Crystal record: Hf2LuCo9 (R-3m)

Hf2LuCo9 was modelled from Hf2ZrCo9 (R-3m) by replacing Zr by Lu.

How was it computed?
The geometry is from r2SCAN (VASP, 500 eV cutoff) under symmetry constraints. Values from PBEsol (VASP) and the machine-learned potential PET-OMat-S follow a separate relaxation.

Computing times, on virtual CPUs of a shared Intel Xeon server
Method | k-points | One run
r2SCAN (VASP) | 8×8×8 | not given
r2SCAN (GPAW) | 8×8×8 | 56 min on 8 CPUs
PBEsol (VASP) | 8×8×8 | not given
PET-OMat-S | n/a | under 1 s on 1 CPU
One run is the wall time to compute the 12-atom cell from scratch, at fixed geometry with those k-points, plus any analysis of its bands, orbitals and charges, which differs between methods.

r2SCAN tends to overstate a metal's moments. The density of states is a broadened average over interpolated bands, and can be 20% or more from the value at the Fermi level itself. The spins were started parallel, and another order may lie lower.

What does the calculation predict?
Property | r2SCAN | PBEsol | PET-OMat-S
Formation energy (eV/atom) | −0.226 | −0.297 | −0.285
Spin moment per atom (μB) | 0.95 | 0.75 | n/a
Volume per atom (Å³) | 13.34 | 12.80 | 13.23
Bulk modulus (GPa) | n/a | n/a | 149
Density of states within 0.4 eV of E_F (states/eV per atom) | 1.01 | 1.34 | n/a

It has no band gap in r2SCAN, and the states at the Fermi level are mainly Co d.

What is known of its stability?
At 0 K, PET-OMat-S finds no imaginary vibration in a supercell of 48 atoms.

Where are the atoms?
The crystal is trigonal (R-3m). Its primitive cell in extended XYZ format, in Å:
12
Lattice="-4.8518 0 0 2.4259 -4.2018 0 2.4259 1.4006 7.8531" pbc="T T T"
Co 2.426 -1.401 3.927
Co 0 0 7.809
Co 0 -2.801 0.044
Co 1.216 -0.702 5.867
Co -1.216 -2.099 1.986
Co 2.426 -2.798 5.867
Co -2.426 -0.003 1.986
Co -1.216 -0.702 5.867
Co 1.216 -2.099 1.986
Lu 0 0 0
Hf 0 0 3.322
Hf 0 -2.801 4.532